Computed properties of SnPbSi4C2Ge4 (Cm)

SnPbSi4C2Ge4 was modelled from SnSi2CGe2 (Cm; itself made from SiGe by substitution) by replacing 50% of the Sn by Pb in an ordered pattern.

Method
We optimised the atoms and lattice with plane-wave r2SCAN in our DFT code, keeping the symmetry. For comparison we relaxed it with PBEsol (our DFT code) and the machine-learned potential PET-OMat-S.

Computing times, on virtual CPUs of a shared Intel Xeon (Granite Rapids) server
Method | k-points | One run
r2SCAN (our DFT code) | 9×5×9 | 3.2 min on 6 CPUs
r2SCAN (VASP) | 9×5×9 | not given
PBEsol (our DFT code) | 9×5×9 | 2.9 min on 4 CPUs
SCAN (VASP) | 9×5×9 | not given
PET-OMat-S | n/a | under 1 s on 1 CPU
One run is the wall time to compute the 12-atom cell from scratch, at fixed geometry with those k-points, plus any analysis of its bands, orbitals and charges, which differs between methods.

The density of states is a broadened average over interpolated bands, and can be 20% or more from the value at the Fermi level itself. The formation energy's elemental references include diamond-cubic C.

Structure
The crystal is monoclinic (Cm). Its primitive cell in fractional coordinates:
a, b, c = 3.785, 7.595, 8.587 Å; α, β, γ = 102.41°, 102.73°, 90°
C 0.0891 0.824 0.1783
C 0.0715 0.2581 0.143
Si 0.0194 0.0042 0.0388
Si 0.329 0.6817 0.658
Si 0.6468 0.8404 0.2936
Si 0.3401 0.1513 0.6802
Ge 0.4319 0.955 0.8637
Ge 0.7415 0.6537 0.483
Ge 0.4065 0.458 0.813
Ge 0.7552 0.0975 0.5104
Pb 0.6548 0.3175 0.3096
Sn 0.0142 0.5086 0.0285

Stability
At 0 K, PET-OMat-S finds no imaginary vibration in a supercell of 24 atoms. In r2SCAN it is unstable against its elements.

Properties
Property | Method and value
Formation energy (eV/atom) | r2SCAN gives 0.419, PBEsol gives 0.421, PET-OMat-S gives 0.416
Volume per atom (Å³) | r2SCAN gives 19.57, PBEsol gives 19.35, PET-OMat-S gives 20.03
Bulk modulus (GPa) | PET-OMat-S gives 76
Density of states within 0.4 eV of E_F (states/eV per atom) | r2SCAN gives 0.15, PBEsol gives 0.21

It has no band gap in r2SCAN.